Crystal record: HfSnP2Br2 (Pm)

The starting structure is that of SnS2 (P-3m1), with half of the Sn replaced by Hf and S replaced by equal parts of P and Br in one ordered arrangement.

How was it computed?
Structure relaxed by PBE+D3(BJ) in the program VASP.

Computing times, on virtual CPUs of a shared server
Method | k-points | One run
PBE+D3(BJ) (VASP) | 7×10×6 | 4.5 min on 2 CPUs
r2SCAN+rVV10 (VASP) | 7×10×6 | 7.7 min on 4 CPUs
One run is the wall time to compute the 6-atom cell from scratch, at fixed geometry with those k-points, plus any analysis of its bands, orbitals and charges, which differs between methods.

A machine-learned potential finds that this structure, once disturbed, distorts and gains at least 124 meV per atom. The density of states is a broadened average over interpolated bands, and can be 20% or more from the value at the Fermi level itself. The formation energy's elemental references include the Br2 molecule and orthorhombic P.

Where are the atoms?
The crystal is monoclinic (Pm). Its primitive cell in fractional coordinates:
a, b, c = 5.69, 3.778, 6.857 Å; α, β, γ = 90°, 88.09°, 90°
P 0.7061 0.5 0.1784
P 0.2985 0 0.3053
Br 0.7485 0 0.6994
Br 0.248 0.5 0.8525
Sn 0.0323 0.5 0.4237
Hf 0.9666 0 0.0407

What does the calculation predict?
Property | PBE+D3(BJ)
Formation energy (eV/atom) | −0.619
Volume per atom (Å³) | 24.55
Density of states at E_F (states/eV per atom) | 0.31

It has no band gap in PBE+D3(BJ).